Crystal record: In2Ga2AlAs5 (Cm)

In2Ga2AlAs5 was modelled from In2Ga2AlP5 (Cm; itself made from InP by substitution) by replacing P by As.

The geometry is from PBEsol (VASP, 450 eV cutoff) under symmetry constraints. Single-point runs followed with the hybrid HSE06@PBE (GPAW) and r2SCAN (VASP). Values from the machine-learned potential SevenNet-l3i5 follow a separate relaxation.

Computing times, on virtual CPUs of a shared server
Method | k-points | One run
PBEsol (VASP) | 7×7×7 | not given
r2SCAN (VASP) | 7×7×7 | not given
HSE06@PBE (GPAW) | 4×4×4 | 13 min on 6 CPUs
SevenNet-l3i5 | n/a | under 1 s on 1 CPU
One run is the wall time to compute the 10-atom cell from scratch, at fixed geometry with those k-points, plus any analysis of its bands, orbitals and charges, which differs between methods.

Property | Method and value
Band gap (eV) | PBEsol gives 0.25, HSE06@PBE gives 0.99, r2SCAN gives 0.78
Formation energy (eV/atom) | PBEsol gives −0.279, SevenNet-l3i5 gives −0.329
Volume per atom (Å³) | PBEsol gives 24.80, SevenNet-l3i5 gives 26.00
Bulk modulus (GPa) | SevenNet-l3i5 gives 55
Harmonic-mean electron mass (m_e) | r2SCAN gives 0.053
Harmonic-mean hole mass (m_e) | r2SCAN gives 0.12

The PBEsol gap is so narrow that the bands may be crossed or inverted. The tight-binding model GFN1-xTB has no result, as it failed a test of convergence.

At 0 K, SevenNet-l3i5 finds no imaginary vibration in a supercell of 80 atoms.

Monoclinic, Cm (No. 8), with a = 13.672 Å, b = 4.122 Å, c = 10.105 Å, β = 119.4°
Al 2a (0.7990, 0, 0.1999)
As 2a (0.2136, 0, 0.5716), 2a (0.6060, 0, 0.1526), 2a (0.9996, 0, 0.7322), 2a (0.3908, 0, 0.3441), 2a (0.7909, 0, 0.9505)
Ga 2a (0.4015, 0, 0.5947), 2a (0.2000, 0, 0.8048)
In 2a (0.9962, 0, 0.9904), 2a (0.6024, 0, 0.4091)

Al has 4 As at 2.44 to 2.48 Å; In has 4 As at 2.60 to 2.63 Å; Ga has 4 As at 2.45 to 2.48 Å.